Crystal record: CoIr2Al4 (C2/m)

This crystal was derived from CoPt2Ge4 (C2/m) by replacing Pt by Ir, then replacing Ge by Al.

How was it computed?
The geometry is from r2SCAN (VASP, 500 eV cutoff) under symmetry constraints. Single-point runs followed with optPBE-vdW (VASP). Values from PBEsol (VASP) and the machine-learned potential SevenNet-l3i5 follow a separate relaxation.

Computing times, on virtual CPUs of a shared AMD EPYC server
Method | k-points | One run
r2SCAN (VASP) | 13×7×13 | not given
r2SCAN (GPAW) | 13×7×13 | 18 min on 8 CPUs
PBEsol (VASP) | 13×7×13 | not given
optPBE-vdW (VASP) | 13×7×13 | not given
RPA@PBEsol (VASP) | n/a | not given
SevenNet-l3i5 | n/a | under 1 s on 1 CPU
PBEsol+DMFT (w2dynamics) | 12×6×12 | not given
One run is the wall time to compute the 7-atom cell from scratch, at fixed geometry with those k-points, plus any analysis of its bands, orbitals and charges, which differs between methods. The RPA's time for a cell covers about twenty starts of its program, on the primitive cell and several k-meshes, which count as one run. DMFT's k-points and times are for primitive cells, which can have fewer atoms, and one run covers its bands and all the iterations of its loop.

The properties listed below are for a state with no moment on Co. optPBE-vdW is a nonlocal van der Waals functional whose exchange was fitted to molecular dimers. The density of states is a broadened average over interpolated bands, and can be 20% or more from the value at the Fermi level itself.

Where are the atoms?
The crystal is monoclinic (C2/m). Its primitive cell in fractional coordinates:
a, b, c = 2.855, 6.316, 6.62 Å; α, β, γ = 119.18°, 102.45°, 90°
Co 0 0 0
Al 0.0843 0.431 0.1685
Al 0.9157 0.569 0.8315
Al 0.3664 0.0892 0.7329
Al 0.6336 0.9108 0.2671
Ir 0.2416 0.2978 0.4831
Ir 0.7584 0.7022 0.5169

What does the calculation predict?
Property | Method and value
Formation energy (eV/atom) | r2SCAN gives −0.414, PBEsol gives −0.397, SevenNet-l3i5 gives −0.492
Volume per atom (Å³) | r2SCAN gives 14.43, PBEsol gives 14.37, SevenNet-l3i5 gives 15.07
Density of states at E_F (states/eV per atom) | r2SCAN gives 0.50, PBEsol gives 0.68, optPBE-vdW gives 0.62

It has no band gap in r2SCAN, and the states at the Fermi level are mainly Ir d and Co d. Dynamical mean-field theory (PBEsol+DMFT in w2dynamics; U = 7.3 eV and J = 0.88 eV on Co d) describes the paramagnet at 600 K. Such results depend on U and J. The paramagnet is a Fermi liquid. It has a mass enhancement of 1.3 and no large unscreened d moment.

What is known of its stability?
At 0 K, SevenNet-l3i5 finds it unstable against strain. The RPA's numerical error is about 5 meV per atom in a crystal with a clear gap and 15 in one without (40 in a magnetic metal), or at times three times that, so it doesn't resolve smaller differences. Its formation energies count from magnetic elements whose own energies can be 0.1 to 0.2 eV per atom off. In RPA@PBEsol (VASP), at the r2SCAN geometry and so with some strain energy, this crystal's formation energy from the elements is −0.385 eV/atom.